LiErNiSn (F-43m)

This crystal was modelled from LiLuNiSn (F-43m) by replacing Lu by Er.

Structure relaxed by PBEsol in the program VASP. Relaxed separately: the machine-learned potential PET-OMat-S and r2SCAN (VASP).

Computing times, on virtual CPUs of a shared Intel Xeon server
Method | k-points | One run
PBEsol (VASP) | 9×9×9 | not given
r2SCAN (VASP) | 9×9×9 | not given
HSE06 (VASP) | 8×8×8 | not given
PET-OMat-S | n/a | under 1 s on 1 CPU
PBEsol+DMFT (w2dynamics) | 16×16×16 | 4.9 min on 8 CPUs
One run is the wall time to compute the 4-atom cell from scratch, at fixed geometry with those k-points, plus any analysis of its bands, orbitals and charges, which differs between methods. HSE06 (VASP) takes its exact exchange from every second k-point along each axis. DMFT's k-points and times are for primitive cells, which can have fewer atoms, and one run covers its bands and all the iterations of its loop.

PBEsol: Without U the 4f levels lie too near the Fermi level. r2SCAN: Without U the 4f levels lie too near the Fermi level. Bulk LiErNiSn was computed with parallel spins. At its relaxed geometry under PBEsol, one antiparallel start ends within 15 meV per magnetic atom, so the true order is left open.

Property | Method and value
Band gap (eV) | PBEsol gives 0.00, r2SCAN gives 0.20
Formation energy (eV/atom) | PBEsol gives −0.583, PET-OMat-S gives −0.596, r2SCAN gives −0.706
Spin moment per atom (μB) | PBEsol gives 0.71, r2SCAN gives 0.75
Volume per atom (Å³) | PBEsol gives 16.85, PET-OMat-S gives 17.21, r2SCAN gives 16.96
Bulk modulus (GPa) | PET-OMat-S gives 84

It has no band gap in PBEsol, and the states at the Fermi level are mainly Er f. Dynamical mean-field theory (PBEsol+DMFT in w2dynamics; U = 8.5 eV and J = 0.93 eV on Ni d; no 4f states) describes the paramagnet at 600 K. Such results depend on U and J, and a gap is typically 0.6 eV off. The paramagnet is an insulator, whose states are 42% Ni d just below the gap and 30% just above. It has a gap of about 0.4 eV and no large unscreened d moment.

At 0 K, PET-OMat-S finds no imaginary vibration in a supercell of 32 atoms.

data_LiErNiSn
_symmetry_space_group_name_H-M 'F-43m'
_symmetry_Int_Tables_number 216
_cell_length_a 6.46
_cell_length_b 6.46
_cell_length_c 6.46
_cell_angle_alpha 90
_cell_angle_beta 90
_cell_angle_gamma 90
loop_
_atom_site_label
_atom_site_fract_x
_atom_site_fract_y
_atom_site_fract_z
Li1 0 0 0
Ni1 0 0 0.5
Sn1 0.25 0.25 0.75
Er1 0.25 0.25 0.25